Relaxed structures: CuAlSe2

Biaxial strain was applied to CuAlSe2 in the (001) plane. Positive strain is tensile. Indices refer to the conventional cell of the ordered crystal (P42/m). The atoms and the rest of the lattice relaxed, so that the only stress is the imposed one.

CuAlSe2 (P42/m), relaxed in WC (GPAW):
{"group": "P4_2/m", "cell": {"a": 5.702, "c": 6.123}, "sites": [["Al", "2e", 0, 0, 0.25], ["Cu", "2c", 0, 0.5, 0], ["Se", "4j", 0.2014, 0.7372, 0.5]]}

CuAlSe2 (P42/m), relaxed in SOGGA (VASP):
{"group": "P4_2/m", "cell": {"a": 5.62, "c": 6.047}, "sites": [["Al", "2e", 0, 0, 0.25], ["Cu", "2c", 0, 0.5, 0], ["Se", "4j", 0.2026, 0.7298, 0.5]]}

CuAlSe2 (P42/m), relaxed in r2SCAN+rVV10 (our DFT code):
{"group": "P4_2/m", "cell": {"a": 5.724, "c": 6.101}, "sites": [["Al", "2e", 0, 0, 0.25], ["Cu", "2c", 0, 0.5, 0], ["Se", "4j", 0.2018, 0.7406, 0.5]]}

CuAlSe2 (P42/m), relaxed in r2SCANh (VASP):
{"group": "P4_2/m", "cell": {"a": 5.871, "c": 6.133}, "sites": [["Al", "2e", 0, 0, 0.25], ["Cu", "2c", 0, 0.5, 0], ["Se", "4j", 0.2009, 0.7544, 0.5]]}

CuAlSe2 (P42/m), +0.75% biaxial strain in the (001) plane, relaxed in HSE06 (our DFT code):
{"group": "P4_2/m", "cell": {"a": 6.148, "c": 6.176}, "sites": [["Al", "2e", 0, 0, 0.25], ["Cu", "2c", 0, 0.5, 0], ["Se", "4j", 0.2023, 0.7756, 0.5]]}

CuAlSe2 (P42/m), +0.75% biaxial strain in the (001) plane, relaxed in PBEsol (our DFT code):
{"group": "P4_2/m", "cell": {"a": 5.732, "c": 6.108}, "sites": [["Al", "2e", 0, 0, 0.25], ["Cu", "2c", 0, 0.5, 0], ["Se", "4j", 0.203, 0.7409, 0.5]]}

CuAlSe2 (P42/m), +0.75% biaxial strain in the (001) plane, relaxed in r2SCAN (our DFT code):
{"group": "P4_2/m", "cell": {"a": 5.902, "c": 6.148}, "sites": [["Al", "2e", 0, 0, 0.25], ["Cu", "2c", 0, 0.5, 0], ["Se", "4j", 0.2026, 0.7561, 0.5]]}

CuAlSe2 (P42/m), +0.75% biaxial strain in the (001) plane, relaxed in SOGGA (VASP):
{"group": "P4_2/m", "cell": {"a": 5.661, "c": 6.042}, "sites": [["Al", "2e", 0, 0, 0.25], ["Cu", "2c", 0, 0.5, 0], ["Se", "4j", 0.203, 0.733, 0.5]]}

CuAlSe2 (P42/m), +0.75% biaxial strain in the (001) plane, relaxed in r2SCAN+rVV10 (our DFT code):
{"group": "P4_2/m", "cell": {"a": 5.767, "c": 6.092}, "sites": [["Al", "2e", 0, 0, 0.25], ["Cu", "2c", 0, 0.5, 0], ["Se", "4j", 0.2022, 0.7437, 0.5]]}

CuAlSe2 (P42/m), +0.75% biaxial strain in the (001) plane, relaxed in r2SCANh (VASP):
{"group": "P4_2/m", "cell": {"a": 5.916, "c": 6.126}, "sites": [["Al", "2e", 0, 0, 0.25], ["Cu", "2c", 0, 0.5, 0], ["Se", "4j", 0.2015, 0.7577, 0.5]]}

CuAlSe2 (P42/m), +1.5% biaxial strain in the (001) plane, relaxed in HSE06 (our DFT code):
{"group": "P4_2/m", "cell": {"a": 6.194, "c": 6.173}, "sites": [["Al", "2e", 0, 0, 0.25], ["Cu", "2c", 0, 0.5, 0], ["Se", "4j", 0.2029, 0.7791, 0.5]]}

CuAlSe2 (P42/m), +1.5% biaxial strain in the (001) plane, relaxed in PBEsol (our DFT code):
{"group": "P4_2/m", "cell": {"a": 5.775, "c": 6.103}, "sites": [["Al", "2e", 0, 0, 0.25], ["Cu", "2c", 0, 0.5, 0], ["Se", "4j", 0.2036, 0.7442, 0.5]]}

CuAlSe2 (P42/m), +1.5% biaxial strain in the (001) plane, relaxed in r2SCAN (our DFT code):
{"group": "P4_2/m", "cell": {"a": 5.946, "c": 6.142}, "sites": [["Al", "2e", 0, 0, 0.25], ["Cu", "2c", 0, 0.5, 0], ["Se", "4j", 0.2032, 0.7594, 0.5]]}

CuAlSe2 (P42/m), +1.5% biaxial strain in the (001) plane, relaxed in SOGGA (VASP):
{"group": "P4_2/m", "cell": {"a": 5.703, "c": 6.037}, "sites": [["Al", "2e", 0, 0, 0.25], ["Cu", "2c", 0, 0.5, 0], ["Se", "4j", 0.2035, 0.7364, 0.5]]}

CuAlSe2 (P42/m), +1.5% biaxial strain in the (001) plane, relaxed in r2SCAN+rVV10 (our DFT code):
{"group": "P4_2/m", "cell": {"a": 5.81, "c": 6.084}, "sites": [["Al", "2e", 0, 0, 0.25], ["Cu", "2c", 0, 0.5, 0], ["Se", "4j", 0.2028, 0.7469, 0.5]]}

CuAlSe2 (P42/m), +1.5% biaxial strain in the (001) plane, relaxed in r2SCANh (VASP):
{"group": "P4_2/m", "cell": {"a": 5.96, "c": 6.117}, "sites": [["Al", "2e", 0, 0, 0.25], ["Cu", "2c", 0, 0.5, 0], ["Se", "4j", 0.2022, 0.761, 0.5]]}

CuAlSe2 (P42/m), +2.25% biaxial strain in the (001) plane, relaxed in HSE06 (our DFT code):
{"group": "P4_2/m", "cell": {"a": 6.24, "c": 6.17}, "sites": [["Al", "2e", 0, 0, 0.25], ["Cu", "2c", 0, 0.5, 0], ["Se", "4j", 0.2036, 0.7826, 0.5]]}

CuAlSe2 (P42/m), +2.25% biaxial strain in the (001) plane, relaxed in PBEsol (our DFT code):
{"group": "P4_2/m", "cell": {"a": 5.818, "c": 6.098}, "sites": [["Al", "2e", 0, 0, 0.25], ["Cu", "2c", 0, 0.5, 0], ["Se", "4j", 0.2041, 0.7476, 0.5]]}

CuAlSe2 (P42/m), +2.25% biaxial strain in the (001) plane, relaxed in r2SCAN (our DFT code):
{"group": "P4_2/m", "cell": {"a": 5.989, "c": 6.136}, "sites": [["Al", "2e", 0, 0, 0.25], ["Cu", "2c", 0, 0.5, 0], ["Se", "4j", 0.2039, 0.7627, 0.5]]}

CuAlSe2 (P42/m), +2.25% biaxial strain in the (001) plane, relaxed in WC (GPAW):
{"group": "P4_2/m", "cell": {"a": 5.83, "c": 6.108}, "sites": [["Al", "2e", 0, 0, 0.25], ["Cu", "2c", 0, 0.5, 0], ["Se", "4j", 0.2031, 0.7472, 0.5]]}

CuAlSe2 (P42/m), +2.25% biaxial strain in the (001) plane, relaxed in SOGGA (VASP):
{"group": "P4_2/m", "cell": {"a": 5.746, "c": 6.033}, "sites": [["Al", "2e", 0, 0, 0.25], ["Cu", "2c", 0, 0.5, 0], ["Se", "4j", 0.204, 0.7397, 0.5]]}

CuAlSe2 (P42/m), +2.25% biaxial strain in the (001) plane, relaxed in r2SCAN+rVV10 (our DFT code):
{"group": "P4_2/m", "cell": {"a": 5.852, "c": 6.076}, "sites": [["Al", "2e", 0, 0, 0.25], ["Cu", "2c", 0, 0.5, 0], ["Se", "4j", 0.2033, 0.7501, 0.5]]}

CuAlSe2 (P42/m), +2.25% biaxial strain in the (001) plane, relaxed in r2SCANh (VASP):
{"group": "P4_2/m", "cell": {"a": 6.004, "c": 6.112}, "sites": [["Al", "2e", 0, 0, 0.25], ["Cu", "2c", 0, 0.5, 0], ["Se", "4j", 0.2028, 0.7644, 0.5]]}

CuAlSe2 (P42/m), +2.25% biaxial strain in the (001) plane, other dimensions held, relaxed in HSE06 (our DFT code):
{"group": "P4_2/m", "cell": {"a": 6.24, "c": 6.18}, "sites": [["Al", "2e", 0, 0, 0.25], ["Cu", "2c", 0, 0.5, 0], ["Se", "4j", 0.2035, 0.7828, 0.5]]}

CuAlSe2 (P42/m), +2.25% biaxial strain in the (001) plane, other dimensions held, relaxed in PBEsol (our DFT code):
{"group": "P4_2/m", "cell": {"a": 5.818, "c": 6.114}, "sites": [["Al", "2e", 0, 0, 0.25], ["Cu", "2c", 0, 0.5, 0], ["Se", "4j", 0.2039, 0.748, 0.5]]}

CuAlSe2 (P42/m), +2.25% biaxial strain in the (001) plane, other dimensions held, relaxed in r2SCAN (our DFT code):
{"group": "P4_2/m", "cell": {"a": 5.989, "c": 6.155}, "sites": [["Al", "2e", 0, 0, 0.25], ["Cu", "2c", 0, 0.5, 0], ["Se", "4j", 0.2036, 0.7631, 0.5]]}

CuAlSe2 (P42/m), +2.25% biaxial strain in the (001) plane, other dimensions held, relaxed in SOGGA (VASP):
{"group": "P4_2/m", "cell": {"a": 5.746, "c": 6.047}, "sites": [["Al", "2e", 0, 0, 0.25], ["Cu", "2c", 0, 0.5, 0], ["Se", "4j", 0.2039, 0.7401, 0.5]]}

CuAlSe2 (P42/m), +2.25% biaxial strain in the (001) plane, other dimensions held, relaxed in r2SCAN+rVV10 (our DFT code):
{"group": "P4_2/m", "cell": {"a": 5.852, "c": 6.101}, "sites": [["Al", "2e", 0, 0, 0.25], ["Cu", "2c", 0, 0.5, 0], ["Se", "4j", 0.203, 0.7506, 0.5]]}

CuAlSe2 (P42/m), +2.25% biaxial strain in the (001) plane, other dimensions held, relaxed in r2SCANh (VASP):
{"group": "P4_2/m", "cell": {"a": 6.004, "c": 6.133}, "sites": [["Al", "2e", 0, 0, 0.25], ["Cu", "2c", 0, 0.5, 0], ["Se", "4j", 0.2025, 0.7648, 0.5]]}
